Relaxed structures from a DFT study of S on N's site in Si2ON2 (Cmc21)

They can include metastable forms and reference structures, such as a clean host or a free molecule. Learned potentials proposed many of the starting structures, and made any amorphous part.

A periodic cell (N31O16SSi32, charge +1), relaxed in r2SCAN:
80
Lattice="8.8846 -5.5009 0 -8.8846 -5.5009 0 0 -5.5009 -9.712" pbc="T T T"
Si -2.816 -12.942 -9.684
Si -1.56 -10.182 -9.7
Si 7.34 -10.195 -9.698
Si -2.852 -7.437 -9.702
O 0.035 -15.369 -9.465
O 4.465 -12.577 -9.463
O 0.011 -9.813 -9.476
O -4.389 -12.596 -9.444
N 2.563 -14.404 -9.045
N -6.921 -11.699 -9.016
N 1.965 -11.655 -8.989
N 2.529 -8.912 -8.969
N -2.444 -14.451 -8.927
N -1.888 -11.699 -8.937
N 6.933 -11.69 -8.935
N -2.5 -8.952 -8.933
Si -5.88 -8.917 -7.404
Si 1.455 -6.566 -7.43
Si -1.517 -11.856 -7.265
Si 1.614 -11.78 -7.31
Si -2.852 -9.129 -7.262
Si 2.934 -9.075 -7.299
Si 6.082 -9.107 -7.258
Si -1.617 -6.4 -7.269
O -0.079 -6.954 -7.144
O 0.066 -12.173 -7.021
O -4.443 -9.506 -7.022
O 4.495 -9.411 -7.025
S -7.565 -10.036 -6.717
N 2.633 -12.972 -6.571
N 1.957 -10.274 -6.552
N 2.528 -7.545 -6.554
N -2.433 -13.103 -6.504
N -1.917 -10.351 -6.509
N -2.575 -7.601 -6.505
N -1.87 -4.865 -6.487
Si 1.587 -10.15 -4.874
Si -5.984 -7.393 -4.862
Si 2.877 -7.39 -4.87
Si -1.55 -10.205 -4.834
Si -2.871 -7.469 -4.818
Si 6.013 -7.43 -4.847
Si -1.63 -4.701 -4.782
O 4.443 -7.034 -4.655
O 0.017 -9.847 -4.604
Si 1.446 -4.617 -4.607
O -4.428 -7.125 -4.527
O -0.108 -4.323 -4.297
N -1.917 -11.719 -4.084
N 1.957 -11.668 -4.129
N -2.484 -8.975 -4.081
N 6.292 -8.962 -4.094
N -6.382 -8.904 -4.096
N 2.52 -8.907 -4.126
N -1.945 -6.231 -4.074
N 1.919 -6.172 -4.104
Si 2.881 -9.066 -2.452
Si -7.29 -6.326 -2.45
Si -2.834 -9.115 -2.405
Si -1.568 -6.354 -2.399
Si 7.344 -6.364 -2.414
Si 1.571 -6.322 -2.417
Si -2.883 -3.598 -2.403
Si 2.922 -3.561 -2.423
O 0.037 -12.191 -2.182
O -4.413 -9.438 -2.171
O 4.431 -9.408 -2.138
O 0.012 -6.654 -2.15
N -1.91 -10.355 -1.655
N 1.941 -10.303 -1.712
N 6.414 -7.598 -1.655
N -6.319 -7.543 -1.7
N 2.535 -7.54 -1.716
N -1.961 -4.846 -1.653
N 1.95 -4.791 -1.698
N -2.464 -7.609 -1.645
Si 2.903 -7.37 -0.059
Si -7.283 -4.665 -0.043
Si 1.578 -4.639 -0.019
Si 2.941 -1.918 -0.035

A periodic cell (N31O16SSi32, charge -1), relaxed in r2SCAN:
80
Lattice="8.8846 -5.5009 0 -8.8846 -5.5009 0 0 -5.5009 -9.712" pbc="T T T"
Si -2.931 -12.91 -9.695
O 4.429 -12.525 -9.666
Si -7.287 -10.221 -9.678
Si 1.572 -10.24 -9.684
Si 7.323 -10.129 -9.695
Si 2.787 -7.462 -9.668
O 0.022 -15.312 -9.485
O -4.509 -12.678 -9.474
O 0.001 -9.941 -9.448
N 2.569 -14.454 -9.004
N -2.043 -11.639 -8.952
N -2.374 -8.841 -8.985
N -2.49 -14.395 -8.928
N 1.93 -11.757 -8.937
N -6.963 -11.701 -8.897
N 6.914 -11.621 -8.92
N 2.448 -8.985 -8.918
Si -5.663 -8.94 -7.416
Si 1.499 -11.936 -7.279
Si -1.677 -11.782 -7.281
Si 5.968 -9.049 -7.264
Si -2.682 -8.862 -7.308
O -4.201 -8.282 -7.334
Si -1.465 -6.219 -7.259
Si 2.8 -9.135 -7.243
O -0.101 -12.124 -7.066
O 0.103 -6.403 -7.136
Si 1.74 -6.178 -7.088
O 4.4 -9.407 -7.044
S -5.054 -10.81 -6.813
N 2.301 -13.265 -6.516
N -2.588 -13.023 -6.507
N 1.946 -10.449 -6.51
N 6.911 -10.256 -6.492
N -2.005 -10.249 -6.533
N 2.356 -7.699 -6.431
N -2.108 -7.533 -6.39
Si 1.488 -4.845 -4.967
Si -1.607 -10.145 -4.855
Si -6.072 -7.573 -4.875
Si -2.85 -7.407 -4.855
Si 1.56 -10.289 -4.843
Si 2.797 -7.539 -4.791
Si 5.945 -7.408 -4.826
O -4.474 -7.203 -4.768
Si -1.617 -4.649 -4.815
O -0.014 -9.932 -4.622
O 4.371 -7.221 -4.506
O -0.047 -4.407 -4.532
N 1.937 -11.8 -4.09
N -2.029 -11.641 -4.101
N -6.441 -9.073 -4.114
N 2.474 -9.066 -4.064
N -2.489 -8.902 -4.065
N 6.379 -8.894 -4.073
N 1.884 -6.294 -4.054
N -2.071 -6.124 -4.038
Si 2.843 -9.156 -2.401
Si -2.908 -9.064 -2.41
Si -7.327 -6.4 -2.416
Si 1.504 -6.39 -2.412
Si -1.642 -6.305 -2.4
Si 7.283 -6.29 -2.439
Si 2.815 -3.663 -2.439
Si -2.885 -3.542 -2.408
O -0.036 -12.135 -2.219
O -4.476 -9.422 -2.193
O -0.079 -6.666 -2.158
O 4.434 -9.389 -2.148
N -1.959 -10.289 -1.654
N 2.402 -7.652 -1.682
N -2.565 -7.55 -1.652
N 6.394 -7.535 -1.68
N -1.966 -4.787 -1.655
N 1.962 -10.412 -1.644
N -6.468 -7.664 -1.642
N 1.936 -4.905 -1.64
Si 2.864 -7.439 -0.055
Si -1.577 -4.658 0
Si -2.866 -1.854 -0.015

A periodic cell (N31O16SSi32, charge -3), relaxed in r2SCAN:
80
Lattice="8.8846 -5.5009 0 -8.8846 -5.5009 0 0 -5.5009 -9.712" pbc="T T T"
Si -2.879 -12.966 -9.708
Si 2.951 -12.9 -9.665
Si -1.577 -10.207 -9.692
Si 1.587 -10.158 -9.677
Si 2.805 -7.356 -9.617
O -4.45 -12.624 -9.481
O 4.527 -12.469 -9.51
Si -7.384 -10.064 -9.49
O -0.009 -9.881 -9.433
N -2.49 -14.48 -8.968
N 7.016 -11.702 -8.98
N -2.527 -8.963 -8.96
N -1.944 -11.725 -8.945
N 1.994 -11.651 -8.915
N -6.18 -8.895 -8.941
N 2.47 -8.906 -8.907
N -6.962 -11.639 -8.777
S 0.372 -14.982 -7.625
Si -1.552 -11.845 -7.274
Si 6.056 -9.155 -7.288
Si -2.972 -9.121 -7.28
Si -1.588 -6.425 -7.29
Si 1.623 -11.764 -7.238
Si 2.88 -9.042 -7.244
O 4.464 -9.388 -7.08
Si -6.166 -9.052 -7.118
O -0.116 -7.048 -7.056
O 0.027 -11.973 -6.987
O -4.509 -9.451 -7
Si 1.39 -6.305 -7.044
N -2.398 -13.151 -6.533
N 2.585 -12.915 -6.475
N -2.012 -10.354 -6.528
N 1.97 -10.263 -6.466
N -2.612 -7.609 -6.537
N 2.527 -7.586 -6.462
N -2.069 -4.965 -6.474
Si 1.732 -4.787 -5.261
Si -1.602 -10.189 -4.868
Si 6.113 -7.517 -4.864
Si -2.911 -7.434 -4.854
Si -1.458 -4.768 -4.881
Si 1.57 -10.135 -4.801
Si -6.038 -7.391 -4.782
Si 2.925 -7.446 -4.813
O 0.12 -4.494 -4.743
O -0.032 -9.835 -4.626
O 4.54 -7.288 -4.612
O -4.445 -7.054 -4.503
N -1.926 -11.718 -4.125
N -2.553 -8.969 -4.108
N 6.56 -8.992 -4.09
N -6.466 -8.877 -4.08
N -1.899 -6.254 -4.093
N 2.184 -6.115 -4.066
N 1.958 -11.616 -4.019
N 2.463 -8.91 -4.005
Si 1.677 -6.287 -2.453
Si -2.953 -9.098 -2.437
Si -1.504 -6.395 -2.43
Si 7.297 -6.328 -2.443
Si -2.782 -3.626 -2.443
Si 2.76 -3.51 -2.433
O 4.52 -9.37 -2.262
Si 2.909 -9.076 -2.337
O 0.085 -6.667 -2.255
Si -7.288 -6.226 -2.33
O -0.006 -12.014 -2.197
O -4.53 -9.271 -2.171
N -2.185 -10.417 -1.687
N -2.445 -7.621 -1.662
N 6.487 -7.638 -1.673
N -1.912 -4.89 -1.659
N -6.495 -7.545 -1.575
N 2.566 -7.529 -1.631
N 1.933 -4.792 -1.632
N 2.126 -10.33 -1.516
O -0.031 -9.829 -0.471
Si 7.326 -4.688 -0.075
Si -2.82 -1.928 -0.015

A periodic cell (N31O16SSi32, atomic moments summing to 0.5 μB), relaxed in r2SCAN:
80
Lattice="8.8846 -5.5009 0 -8.8846 -5.5009 0 0 -5.5009 -9.712" pbc="T T T"
Si -2.834 -12.92 -9.683
Si 7.331 -10.165 -9.707
O 0.029 -15.349 -9.517
O -4.41 -12.588 -9.459
O 4.486 -12.609 -9.498
O 0.053 -9.87 -9.492
N 2.574 -14.443 -9.01
N -6.95 -11.703 -9.007
N 2.013 -11.678 -8.973
N -2.374 -8.899 -8.956
N 2.531 -8.918 -8.965
N -2.455 -14.426 -8.921
N -1.896 -11.681 -8.94
N 6.907 -11.642 -8.94
Si 1.386 -6.496 -7.412
Si -1.481 -11.848 -7.273
Si 1.662 -11.84 -7.3
Si -5.839 -9.12 -7.321
Si -2.719 -9.089 -7.29
Si 6.05 -9.077 -7.251
Si 2.888 -9.049 -7.288
Si -1.631 -6.369 -7.275
O -0.13 -7.03 -7.226
O 0.092 -12.214 -7.054
O -4.263 -9.458 -7.12
O 4.46 -9.326 -7.012
S 0.935 -4.517 -6.706
N 2.654 -13.044 -6.574
N -2.43 -13.073 -6.505
N 6.909 -10.366 -6.462
N -1.798 -10.323 -6.523
N 1.966 -10.301 -6.546
N -2.536 -7.578 -6.492
N 2.454 -7.522 -6.548
Si 1.617 -10.168 -4.866
Si -5.994 -7.444 -4.882
Si 2.849 -7.37 -4.877
Si 5.993 -7.401 -4.853
Si -1.51 -10.19 -4.837
Si -2.878 -7.469 -4.824
Si -1.673 -4.687 -4.766
O 4.421 -7.005 -4.674
Si 1.358 -4.617 -4.653
O 0.054 -9.856 -4.553
O -4.439 -7.184 -4.511
O -0.172 -4.316 -4.189
N -1.923 -11.697 -4.094
N 1.981 -11.685 -4.13
N -2.451 -8.963 -4.087
N -6.442 -8.928 -4.098
N 2.539 -8.904 -4.128
N 6.257 -8.932 -4.093
N -1.984 -6.218 -4.061
N 1.883 -6.164 -4.108
Si -7.282 -6.328 -2.455
Si -2.842 -9.097 -2.42
Si 2.882 -9.065 -2.446
Si -1.576 -6.342 -2.399
Si 1.569 -6.329 -2.413
Si 7.343 -6.339 -2.425
Si -2.885 -3.576 -2.4
Si 2.896 -3.575 -2.438
O 0.033 -12.163 -2.201
O -4.422 -9.418 -2.217
O 4.436 -9.392 -2.124
O 0.001 -6.65 -2.147
N -1.93 -10.336 -1.663
N 1.959 -10.315 -1.711
N -6.345 -7.562 -1.694
N 2.515 -7.557 -1.696
N 6.426 -7.575 -1.669
N -1.958 -4.829 -1.659
N 1.976 -4.817 -1.683
N -2.476 -7.596 -1.643
Si 2.917 -7.429 -0.024
Si -7.273 -4.66 -0.032
Si -1.522 -4.676 -0.004
Si 1.623 -4.675 -0.007
Si -2.826 -1.917 0
Si 2.911 -1.917 -0.025

A periodic cell (N31O16SSi32, charge -5), relaxed in r2SCAN:
80
Lattice="8.8846 -5.5009 0 -8.8846 -5.5009 0 0 -5.5009 -9.712" pbc="T T T"
Si -2.919 -12.965 -9.669
Si 2.936 -12.954 -9.672
Si -1.583 -10.203 -9.661
Si 1.6 -10.179 -9.678
Si 7.472 -10.133 -9.658
Si -2.805 -7.404 -9.685
Si 2.762 -7.367 -9.683
Si -7.402 -10.085 -9.633
O -4.487 -12.599 -9.458
O 4.518 -12.507 -9.52
O -0.004 -9.909 -9.439
N 1.727 -6.224 -9.059
N -6.2 -8.958 -9.01
N -2.523 -14.468 -8.94
N -1.967 -11.718 -8.913
N 1.996 -11.678 -8.939
N 7.024 -11.685 -8.942
N -2.498 -8.946 -8.921
N 2.49 -8.921 -8.938
S 0.211 -15.064 -7.774
Si 6.052 -9.153 -7.252
Si 2.875 -8.994 -7.257
Si -1.472 -6.394 -7.26
Si -1.531 -11.857 -7.248
Si 1.67 -11.815 -7.249
Si -6.175 -9.404 -7.159
Si -2.924 -9.107 -7.236
O 4.458 -9.39 -7.062
O -0.001 -6.99 -7.073
Si 1.53 -6.04 -7.15
O 0.052 -12.014 -7.009
O -4.444 -9.45 -6.948
N -2.411 -13.137 -6.491
N 2.62 -12.983 -6.546
N -1.956 -10.357 -6.496
N 1.968 -10.258 -6.516
N -2.509 -7.607 -6.499
N 2.578 -7.513 -6.517
N -2.077 -4.958 -6.412
Si 1.523 -4.695 -5.194
Si -6.036 -7.459 -4.87
Si 2.889 -7.374 -4.861
Si -1.555 -10.194 -4.834
Si 1.619 -10.145 -4.842
Si -2.893 -7.462 -4.836
Si 6.061 -7.469 -4.827
Si -1.554 -4.745 -4.796
O 0.017 -9.848 -4.604
O 4.505 -7.133 -4.592
O -4.442 -7.131 -4.536
O -0.033 -4.403 -4.432
N -1.909 -11.715 -4.08
N 1.985 -11.647 -4.095
N -2.492 -8.975 -4.059
N 6.406 -8.973 -4.064
N -6.465 -8.888 -4.064
N 2.523 -8.9 -4.074
N 2.082 -6.125 -4.053
N -1.965 -6.249 -4.035
Si 2.804 -3.542 -2.453
Si -2.911 -9.135 -2.384
Si 2.898 -9.049 -2.39
Si -1.544 -6.387 -2.386
Si -7.243 -6.267 -2.404
Si 1.637 -6.287 -2.445
Si 7.334 -6.315 -2.389
Si -2.812 -3.595 -2.394
O 0.037 -12.06 -2.225
O -4.495 -9.366 -2.188
O 4.499 -9.314 -2.18
O 0.041 -6.65 -2.185
N -6.401 -7.562 -1.656
N -2.135 -10.422 -1.607
N 2.122 -10.336 -1.646
N -2.48 -7.62 -1.623
N 6.521 -7.631 -1.629
N 2.539 -7.529 -1.649
N -1.955 -4.879 -1.622
N 1.932 -4.792 -1.634
O -0.003 -9.689 -0.666

A periodic cell (N31O16SSi32, charge -4, atomic moments summing to 0.5 μB), relaxed in r2SCAN:
80
Lattice="8.8846 -5.5009 0 -8.8846 -5.5009 0 0 -5.5009 -9.712" pbc="T T T"
Si -2.902 -12.96 -9.686
Si 2.946 -12.934 -9.673
Si -1.575 -10.201 -9.676
Si 1.599 -10.176 -9.677
Si -2.807 -7.408 -9.704
Si 2.782 -7.368 -9.654
Si -7.4 -10.077 -9.562
O -4.472 -12.611 -9.471
O 4.524 -12.493 -9.515
O 0.001 -9.905 -9.433
N -2.505 -14.466 -8.95
N 7.025 -11.683 -8.964
N -6.195 -8.928 -8.976
N -1.961 -11.714 -8.928
N 2.002 -11.671 -8.929
N -2.495 -8.943 -8.94
N 2.483 -8.919 -8.925
N 1.822 -6.188 -8.926
S 0.278 -15.084 -7.684
Si -1.536 -11.847 -7.261
Si -2.916 -9.097 -7.257
Si 6.05 -9.144 -7.267
Si 2.871 -9.013 -7.251
Si -1.515 -6.385 -7.275
Si 1.652 -11.806 -7.249
O 4.457 -9.373 -7.07
Si -6.14 -9.234 -7.143
O -0.055 -7.024 -7.058
Si 1.441 -6.15 -7.093
O 0.045 -12.015 -7.014
O -4.444 -9.429 -6.975
N -2.408 -13.133 -6.509
N 2.591 -12.988 -6.519
N -1.96 -10.346 -6.513
N 1.978 -10.276 -6.496
N -2.542 -7.592 -6.518
N 2.541 -7.541 -6.496
N -2.093 -4.953 -6.432
Si 1.604 -4.761 -5.218
Si -1.566 -10.185 -4.849
Si 1.605 -10.149 -4.825
Si 6.08 -7.479 -4.843
Si -6.044 -7.444 -4.832
Si -2.903 -7.446 -4.849
Si 2.903 -7.409 -4.842
Si -1.529 -4.749 -4.829
O 0.006 -9.841 -4.611
O 4.515 -7.186 -4.606
O 0.022 -4.452 -4.566
O -4.452 -7.11 -4.535
N -1.915 -11.707 -4.1
N 1.969 -11.646 -4.064
N -2.511 -8.965 -4.083
N 6.465 -8.971 -4.073
N -6.472 -8.899 -4.074
N -1.955 -6.243 -4.055
N 2.117 -6.131 -4.055
N 2.51 -8.916 -4.048
Si -2.93 -9.112 -2.411
Si 2.903 -9.069 -2.366
Si -1.532 -6.385 -2.405
Si -7.264 -6.256 -2.372
Si 1.648 -6.296 -2.445
Si 7.317 -6.314 -2.413
Si -2.8 -3.603 -2.413
Si 2.782 -3.537 -2.446
O 0.017 -12.036 -2.206
O -4.511 -9.328 -2.192
O 4.509 -9.341 -2.203
O 0.053 -6.663 -2.216
N -2.153 -10.41 -1.643
N 2.12 -10.34 -1.585
N -6.449 -7.564 -1.621
N -2.471 -7.615 -1.64
N 6.503 -7.625 -1.65
N 2.548 -7.536 -1.642
N -1.931 -4.875 -1.639
N 1.934 -4.801 -1.632
O -0.013 -9.729 -0.583
Si 7.405 -4.648 -0.011

A periodic cell (N31O16SSi32, charge -2, atomic moments summing to 0.5 μB), relaxed in r2SCAN:
80
Lattice="8.8846 -5.5009 0 -8.8846 -5.5009 0 0 -5.5009 -9.712" pbc="T T T"
Si -2.853 -12.993 -9.682
Si -1.556 -10.229 -9.69
Si -2.801 -7.452 -9.701
Si 2.845 -7.401 -9.684
O -4.427 -12.658 -9.475
O 4.526 -12.538 -9.52
O 0.013 -9.891 -9.456
N 2.646 -14.434 -9.063
N 2.004 -11.677 -8.978
N 2.495 -8.923 -8.954
N -2.435 -14.496 -8.93
N -1.919 -11.744 -8.935
N -6.91 -11.637 -8.877
N -2.482 -8.978 -8.947
N -1.862 -6.223 -8.939
Si -1.515 -11.863 -7.265
Si 1.671 -11.786 -7.294
Si 6.08 -9.152 -7.256
Si -6.093 -9.095 -7.31
Si -2.897 -9.134 -7.274
Si 2.905 -9.019 -7.281
Si -1.52 -6.422 -7.249
O -4.459 -9.418 -7.053
O 4.486 -9.382 -7.079
Si 1.576 -6.133 -7.072
O 0.074 -11.972 -7.01
S -8.297 -9.336 -7.048
O 0.021 -6.836 -7.035
N 2.687 -12.954 -6.589
N -2.383 -13.147 -6.508
N -1.974 -10.378 -6.512
N 2.015 -10.278 -6.53
N -2.498 -7.641 -6.507
N 2.576 -7.538 -6.513
N -2.003 -4.949 -6.457
Si 1.507 -4.83 -5.087
Si -1.539 -10.221 -4.858
Si 1.622 -10.177 -4.87
Si -6.015 -7.473 -4.897
Si -2.887 -7.505 -4.838
Si 6.092 -7.495 -4.846
Si 2.934 -7.431 -4.849
Si -1.564 -4.796 -4.797
O 0.033 -9.868 -4.637
O 4.531 -7.172 -4.597
O -4.445 -7.212 -4.528
O -0.018 -4.637 -4.383
N -6.481 -8.982 -4.199
N -1.88 -11.741 -4.102
N 1.974 -11.7 -4.126
N -2.473 -9.007 -4.084
N 2.548 -8.957 -4.096
N 6.451 -8.995 -4.075
N 2.065 -6.21 -4.055
N -2.005 -6.278 -4.042
Si 2.803 -3.603 -2.514
Si -2.906 -9.144 -2.428
Si 2.925 -9.079 -2.427
Si -1.551 -6.418 -2.401
Si 7.343 -6.364 -2.426
Si -7.261 -6.325 -2.447
Si 1.601 -6.341 -2.444
Si -2.805 -3.631 -2.409
O -4.493 -9.416 -2.266
O 0.039 -12.097 -2.187
O 4.502 -9.393 -2.181
O 0.028 -6.728 -2.185
N -2.037 -10.406 -1.658
N 2.059 -10.354 -1.687
N -6.402 -7.595 -1.676
N 2.55 -7.566 -1.685
N 6.494 -7.641 -1.653
N 1.923 -4.824 -1.678
N -2.474 -7.66 -1.638
N -1.932 -4.903 -1.645
O 0.043 -9.848 -0.053
Si 2.95 -7.411 -0.026
Si -7.237 -4.668 -0.011
Si 1.599 -4.672 -0.004
Si 7.358 -4.719 -0.02

A periodic cell (N31O16SSi32, charge -2, atomic moments summing to 0.5 μB), relaxed in r2SCAN:
80
Lattice="8.8846 -5.5009 0 -8.8846 -5.5009 0 0 -5.5009 -9.712" pbc="T T T"
Si 2.846 -7.393 -9.707
O 0.017 -15.347 -9.6
O -4.432 -12.657 -9.52
O 4.511 -12.61 -9.506
O 0.002 -9.917 -9.497
N -2.49 -14.498 -8.989
N 2.519 -14.416 -9.038
N -1.945 -11.745 -8.987
N 2.034 -11.663 -8.974
N 7.006 -11.741 -9
N -2.487 -8.997 -8.995
N 2.433 -8.887 -8.956
N -6.902 -11.628 -8.947
Si -6.064 -9.208 -7.35
Si -1.549 -11.874 -7.324
Si 1.654 -11.819 -7.31
Si -2.87 -9.14 -7.319
Si 5.999 -9.15 -7.305
Si 2.83 -8.983 -7.292
Si -1.549 -6.351 -7.3
O 0.051 -12.015 -7.141
O -4.443 -9.453 -7.084
O 4.402 -9.307 -7.117
O 0.058 -6.511 -7.092
Si 1.675 -6.027 -7.138
N -2.45 -13.129 -6.572
N 2.579 -13.087 -6.599
N -1.963 -10.386 -6.555
N -2.416 -7.662 -6.569
N 6.708 -10.474 -6.508
N 1.992 -10.298 -6.545
N 2.52 -7.477 -6.515
S 0.165 -3.616 -6.133
Si -1.551 -10.219 -4.896
Si 1.615 -10.19 -4.88
Si -5.994 -7.495 -4.91
Si -2.829 -7.458 -4.904
Si 6.076 -7.49 -4.893
Si 2.912 -7.409 -4.851
Si -1.37 -4.667 -4.879
O 0.027 -9.887 -4.656
O -4.414 -7.181 -4.657
Si 1.366 -4.707 -4.731
O 4.508 -7.164 -4.627
N -1.901 -6.248 -4.154
N -1.901 -11.73 -4.14
N 1.996 -11.712 -4.147
N -6.384 -8.979 -4.116
N -2.475 -8.987 -4.138
N 6.465 -8.97 -4.128
N 2.523 -8.943 -4.123
N 2.048 -6.2 -4.037
O -0.023 -4.703 -3.788
Si -2.847 -9.11 -2.468
Si 2.917 -9.081 -2.457
Si -1.488 -6.368 -2.492
Si 7.342 -6.368 -2.468
Si -7.268 -6.342 -2.474
Si -2.806 -3.633 -2.477
Si 1.596 -6.348 -2.411
Si 2.884 -3.598 -2.446
O 0.039 -12.142 -2.227
O -4.422 -9.407 -2.203
O 4.491 -9.415 -2.242
O 0.049 -6.78 -2.1
N -1.956 -10.376 -1.711
N 1.998 -10.337 -1.724
N -6.382 -7.582 -1.686
N -2.453 -7.613 -1.713
N 2.564 -7.579 -1.687
N 6.456 -7.628 -1.702
N -1.945 -4.894 -1.693
N 1.988 -4.836 -1.655
Si -7.281 -4.67 -0.051
Si -2.858 -7.484 -0.045
Si 2.931 -7.417 -0.024
Si -1.569 -4.743 -0.037
Si 1.593 -4.671 -0.005
Si 7.334 -4.72 -0.042
Si -2.811 -1.973 -0.033

A periodic cell (N31O16SSi32, charge -3), relaxed in r2SCAN:
80
Lattice="8.8846 -5.5009 0 -8.8846 -5.5009 0 0 -5.5009 -9.712" pbc="T T T"
Si -2.866 -12.965 -9.7
Si 2.961 -12.897 -9.66
Si -1.558 -10.207 -9.683
Si 1.607 -10.149 -9.681
Si 2.824 -7.351 -9.626
O -4.436 -12.607 -9.482
O 4.541 -12.49 -9.497
Si -7.4 -10.057 -9.49
O 0.012 -9.88 -9.433
N -2.494 -14.478 -8.961
N 7.042 -11.701 -8.975
N 2.678 -14.38 -8.916
N -1.927 -11.724 -8.936
N 2.018 -11.638 -8.917
N -2.5 -8.96 -8.948
N 2.489 -8.898 -8.911
N -6.954 -11.64 -8.794
S 0.301 -15.086 -7.642
Si -1.529 -11.854 -7.266
Si 6.059 -9.152 -7.279
Si -2.927 -9.114 -7.269
Si -1.552 -6.403 -7.283
Si 1.644 -11.758 -7.241
Si 2.887 -9.028 -7.243
O 4.467 -9.38 -7.072
Si -6.104 -9.046 -7.118
Si 1.392 -6.288 -7.052
O 0.053 -12.012 -6.999
O -4.47 -9.451 -6.998
O -0.096 -7.069 -7.023
N -2.388 -13.148 -6.52
N 2.617 -12.909 -6.483
N -1.975 -10.356 -6.521
N 1.97 -10.254 -6.472
N -2.582 -7.601 -6.531
N 2.541 -7.571 -6.466
N -2.091 -4.966 -6.448
Si 1.722 -4.787 -5.273
Si -1.578 -10.187 -4.856
Si -1.461 -4.761 -4.868
Si 1.59 -10.13 -4.8
Si 6.123 -7.507 -4.85
Si -6.019 -7.387 -4.786
Si -2.888 -7.436 -4.849
Si 2.937 -7.437 -4.817
O 0.119 -4.479 -4.747
O -0.009 -9.834 -4.611
O 4.55 -7.268 -4.606
O -4.427 -7.06 -4.503
N -1.909 -11.713 -4.109
N -2.528 -8.967 -4.097
N 6.563 -8.985 -4.076
N -6.447 -8.885 -4.102
N -1.886 -6.25 -4.081
N 2.181 -6.114 -4.067
N 1.976 -11.615 -4.023
N 2.488 -8.908 -4.007
Si 1.687 -6.286 -2.451
Si -2.929 -9.104 -2.424
Si -1.492 -6.392 -2.419
Si 7.317 -6.32 -2.424
Si -2.768 -3.621 -2.428
Si 2.782 -3.515 -2.448
Si 2.924 -9.073 -2.336
Si -7.264 -6.225 -2.331
O 0.018 -12.01 -2.19
O 4.533 -9.359 -2.243
O -4.511 -9.282 -2.187
O 0.096 -6.662 -2.241
N -2.161 -10.414 -1.661
N -2.434 -7.62 -1.654
N 6.509 -7.636 -1.66
N -6.466 -7.548 -1.589
N 2.579 -7.526 -1.626
N -1.9 -4.888 -1.647
N 1.948 -4.787 -1.638
N 2.144 -10.328 -1.51
O -0.009 -9.768 -0.532
Si 7.38 -4.668 -0.041
Si -2.797 -1.924 -0.004

A periodic cell (N31O16SSi32, charge -1), relaxed in r2SCAN:
80
Lattice="8.8846 -5.5009 0 -8.8846 -5.5009 0 0 -5.5009 -9.712" pbc="T T T"
O 0.057 -15.371 -9.682
Si -2.837 -13.009 -9.686
Si -7.222 -10.163 -9.697
Si -1.591 -10.23 -9.684
Si -2.823 -7.461 -9.704
Si 2.873 -7.401 -9.687
O -4.408 -12.672 -9.466
O 4.517 -12.482 -9.526
O -0.027 -9.845 -9.452
N 2.669 -14.369 -9.113
N 1.968 -11.642 -8.999
N 2.489 -8.914 -8.959
N -2.421 -14.511 -8.933
N -1.92 -11.753 -8.935
N -2.575 -9.006 -8.939
N -1.851 -6.258 -8.939
N -6.846 -11.62 -8.834
Si -6.053 -8.83 -7.415
Si -1.55 -11.87 -7.264
Si 1.624 -11.718 -7.312
Si -2.981 -9.159 -7.261
Si 6.086 -9.176 -7.265
Si 2.929 -9.056 -7.295
Si -1.528 -6.449 -7.252
O 4.498 -9.46 -7.09
Si 1.606 -6.269 -7.066
O 0.045 -11.962 -7.004
O -4.59 -9.459 -7.006
S -8.059 -9.32 -7
O 0.026 -6.833 -7
N 2.735 -12.817 -6.603
N -2.386 -13.174 -6.509
N -2.061 -10.401 -6.502
N 1.962 -10.236 -6.536
N -2.55 -7.654 -6.515
N 2.629 -7.582 -6.507
N -1.928 -4.941 -6.484
Si 1.571 -4.862 -5.051
Si -1.576 -10.234 -4.854
Si 1.585 -10.164 -4.869
Si -6.012 -7.434 -4.889
Si -2.896 -7.512 -4.826
Si 2.956 -7.461 -4.832
Si 6.108 -7.521 -4.841
Si -1.536 -4.813 -4.809
O -0.005 -9.861 -4.657
O 4.547 -7.212 -4.577
O -4.448 -7.182 -4.513
O 0.024 -4.673 -4.448
N -6.436 -8.982 -4.223
N -1.877 -11.759 -4.096
N 1.947 -11.692 -4.125
N -2.509 -9.022 -4.083
N 2.525 -8.966 -4.085
N 6.482 -9.019 -4.076
N -1.987 -6.292 -4.056
N 2.091 -6.223 -4.051
Si 1.589 -6.33 -2.451
Si 2.817 -3.594 -2.514
Si -2.905 -9.16 -2.417
Si 2.918 -9.08 -2.421
Si -1.556 -6.427 -2.403
Si 7.345 -6.382 -2.419
Si -7.269 -6.316 -2.438
Si -2.808 -3.647 -2.414
O 0.041 -12.11 -2.164
O -4.492 -9.434 -2.237
O 4.495 -9.396 -2.196
O 0.026 -6.73 -2.197
N -2.017 -10.416 -1.652
N 2.05 -10.348 -1.662
N -6.387 -7.58 -1.68
N 2.556 -7.543 -1.714
N 1.892 -4.8 -1.698
N -2.469 -7.672 -1.642
N 6.489 -7.659 -1.648
N -1.945 -4.917 -1.642
Si 2.947 -7.334 -0.079
Si 7.369 -4.742 -0.011
Si 1.557 -4.631 -0.025
